Relaxed structures: Sn3N4

Films of Sn3N4 with (0001) faces were cut to different thicknesses. Each has the bulk's composition, and bare surfaces. The in-plane lattice was held at the bulk's, and all atoms relaxed.

The (0001) surface of Sn3N4 (P63/m), 3.4 Å film, relaxed in PBEsol (VASP):
14
Lattice="8.832 0 0 -4.416 7.6488 0 0 0 14.7176" pbc="T T F"
N 0 5.099 5.845
N 5.391 0.856 6.652
N 2.462 2.552 6.652
N 5.395 4.24 6.652
Sn 0.763 3.54 7.031
Sn -1.732 5.218 7.031
Sn 0.969 6.54 7.031
Sn 3.447 1.109 7.686
Sn 6.148 2.431 7.686
Sn 3.653 4.109 7.686
N -0.979 3.408 8.066
N 1.954 5.097 8.066
N -0.975 6.793 8.066
N 4.416 2.55 8.872

The (0001) surface of Sn3N4 (P63/m), 5.2 Å film, relaxed in PBEsol (VASP):
21
Lattice="8.832 0 0 -4.416 7.6488 0 0 0 16.4351" pbc="T T F"
N 0 5.099 5.818
N 6.339 0.628 6.429
N 1.79 1.845 6.429
N 5.119 5.176 6.429
Sn 0.481 3.253 6.68
Sn -1.84 5.605 6.68
Sn 1.358 6.439 6.68
Sn 2.729 1.38 8.218
Sn 6.273 1.673 8.218
N 4.416 2.55 8.218
N -1.07 3.32 8.218
Sn 4.247 4.596 8.218
N 2.076 5.062 8.218
N -1.006 6.916 8.218
Sn 0.481 3.253 9.755
Sn -1.84 5.605 9.755
Sn 1.358 6.439 9.755
N 6.339 0.628 10.006
N 1.79 1.845 10.006
N 5.119 5.176 10.006
N 0 5.099 10.617

The (0001) surface of Sn3N4 (P63/m), 6.9 Å film, relaxed in PBEsol (VASP):
28
Lattice="8.832 0 0 -4.416 7.6488 0 0 0 18.1527" pbc="T T F"
N 0 5.099 5.405
Sn -0.712 3.471 6.63
Sn 1.767 5.297 6.63
Sn -1.054 6.53 6.63
N 1.339 3.291 7.069
N -2.235 4.844 7.069
N 0.896 7.163 7.069
N 2.387 0.004 8.046
N 7.635 2.065 8.046
N 3.226 5.58 8.046
Sn 5.882 1.029 8.317
Sn 2.366 2.04 8.317
Sn 4.999 4.579 8.317
N 4.416 2.55 8.506
N 0 5.099 9.647
Sn -0.583 3.069 9.836
Sn 2.05 5.609 9.836
Sn -1.466 6.619 9.836
N 1.19 2.069 10.107
N -3.219 5.584 10.107
N 2.029 7.645 10.107
N 3.52 0.486 11.084
N 6.651 2.805 11.084
N 3.077 4.358 11.084
Sn 5.47 1.118 11.523
Sn 2.649 2.352 11.523
Sn 5.128 4.178 11.523
N 4.416 2.55 12.748

The (0001) surface of Sn3N4 (P63/m), 8.6 Å film, relaxed in PBEsol (VASP):
35
Lattice="8.832 0 0 -4.416 7.6488 0 0 0 19.8703" pbc="T T F"
N 0 5.099 6.117
N 6.018 0.299 6.366
N 1.666 2.287 6.366
N 5.564 5.062 6.366
Sn -0.077 3.118 6.676
Sn 1.755 6.023 6.676
Sn -1.678 6.157 6.676
Sn 5.989 1.276 8.148
Sn 2.526 1.824 8.148
Sn 4.733 4.549 8.148
N -1.384 2.783 8.209
N 2.698 5.059 8.209
N -1.314 7.456 8.209
N 4.416 2.55 8.265
N 6.288 0.262 9.935
N 1.498 2.072 9.935
Sn -0.291 3.068 9.935
N 0 5.099 9.935
N 5.461 5.315 9.935
Sn 1.905 5.862 9.935
Sn -1.613 6.367 9.935
N 4.416 2.55 11.606
Sn 5.989 1.276 11.722
Sn 2.526 1.824 11.722
N -1.384 2.783 11.662
Sn 4.733 4.549 11.722
N 2.698 5.059 11.662
N -1.314 7.456 11.662
Sn -0.077 3.118 13.195
Sn 1.755 6.023 13.195
Sn -1.678 6.157 13.195
N 6.018 0.299 13.504
N 1.666 2.287 13.504
N 5.564 5.062 13.504
N 0 5.099 13.753
